Crystal record: Rh3Ni5 (Cmmm)

Rh3Ni5 was modelled from Ir3Ni5 (Cmmm) by replacing Ir by Rh.

We optimised the atoms and lattice with plane-wave r2SCAN in VASP, keeping the symmetry. We then ran TM (VASP) on the result. For comparison we relaxed it with PBEsol (VASP) and the machine-learned potential MACE-MPA-0.

Computing times, on virtual CPUs of a shared Intel Xeon server
Method | k-points | One run
r2SCAN (VASP) | 8×8×11 | not given
r2SCAN (GPAW) | 8×8×11 | 19 min on 8 CPUs
PBEsol (VASP) | 8×8×11 | not given
TM (VASP) | 8×8×11 | not given
MACE-MPA-0 | n/a | under 1 s on 1 CPU
PBEsol+DMFT (w2dynamics) | 12×8×8 | not given
One run is the wall time to compute the 8-atom cell from scratch, at fixed geometry with those k-points, plus any analysis of its bands, orbitals and charges, which differs between methods. DMFT's k-points and times are for primitive cells, which can have fewer atoms, and one run covers its bands and all the iterations of its loop.

r2SCAN tends to overstate a metal's moments. TM is Tao and Mo's meta-GGA, which comes from an expansion of the density matrix. The density of states is a broadened average over interpolated bands, and can be 20% or more from the value at the Fermi level itself. The spins were started parallel, and another order may lie lower.

data_Rh3Ni5
_symmetry_space_group_name_H-M 'Cmmm'
_symmetry_Int_Tables_number 65
_cell_length_a 7.26
_cell_length_b 7.28
_cell_length_c 3.639
_cell_angle_alpha 90
_cell_angle_beta 90
_cell_angle_gamma 90
loop_
_atom_site_label
_atom_site_fract_x
_atom_site_fract_y
_atom_site_fract_z
Ni1 0 0 0
Ni2 0.25 0.25 0
Ni3 0.2492 0 0.5
Rh1 0 0.5 0
Rh2 0 0.2419 0.5

Property | r2SCAN | PBEsol | MACE-MPA-0 | TM
Formation energy (eV/atom) | 0.023 | 0.054 | 0.042 | n/a
Spin moment per atom (μB) | 0.87 | 0.22 | n/a | 0.73
Volume per atom (Å³) | 12.02 | 11.63 | 12.34 | n/a
Bulk modulus (GPa) | n/a | n/a | 215 | n/a
Density of states at E_F (states/eV per atom) | 1.07 | 1.90 | n/a | 1.50

It has no band gap in r2SCAN, and the states at the Fermi level are mainly Ni d and Rh d. Dynamical mean-field theory (PBEsol+DMFT in w2dynamics; U = 8.5 eV and J = 0.93 eV on Ni d; U = 4.5 eV and J = 0.67 eV on Rh d) describes the paramagnet at 600 K. Such results depend on U and J. The paramagnet is a Fermi liquid. It has a mass enhancement of 1.7 and no large unscreened d moment.

At 0 K, MACE-MPA-0 finds no imaginary vibration in a supercell of 64 atoms. In r2SCAN it is unstable against its elements.